Computed properties of WTiAl10 (P312)

WTiAl10 was modelled from NbMoAl10 (P312; itself made from MoAl5 by substitution) by replacing Mo by Ti, then replacing Nb by W.

Structure relaxed by PBEsol in the program GPAW. Relaxed separately: the machine-learned potential PET-OMat-S.

Computing times, on virtual CPUs of a shared server
Method | k-points | One run
PBEsol (GPAW) | 7×7×3 | 1.8 min on 2 CPUs
r2SCAN (VASP) | 7×7×3 | not given
PET-OMat-S | n/a | under 1 s on 1 CPU
One run is the wall time to compute the 12-atom cell from scratch, at fixed geometry with those k-points, plus any analysis of its bands, orbitals and charges, which differs between methods.

The density of states is a broadened average over interpolated bands, and can be 20% or more from the value at the Fermi level itself. The orbitals' densities at the program's own Fermi level add up to more than the PBEsol density of states. Two such values in three are over 10% too low, and some by half.

data_WTiAl10
_symmetry_space_group_name_H-M 'P312'
_symmetry_Int_Tables_number 149
_cell_length_a 4.911
_cell_length_b 4.911
_cell_length_c 8.951
_cell_angle_alpha 90
_cell_angle_beta 90
_cell_angle_gamma 120
loop_
_atom_site_label
_atom_site_fract_x
_atom_site_fract_y
_atom_site_fract_z
Al1 0.0041 0.3389 0.248
Al2 0 0 0.5
Al3 0.6667 0.3333 0
Al4 0 0 0
Al5 0.3333 0.6667 0.5
W1 0.3333 0.6667 0
Ti1 0.6667 0.3333 0.5

Formation energy (eV/atom): PBEsol gives −0.170, PET-OMat-S gives −0.178
Volume per atom (Å³): PBEsol gives 15.58, PET-OMat-S gives 15.78
Bulk modulus (GPa): PET-OMat-S gives 106
Density of states within 0.4 eV of E_F (states/eV per atom): PBEsol gives 0.47

It has no band gap in PBEsol.

At 0 K, PET-OMat-S finds no imaginary vibration in a supercell of 48 atoms.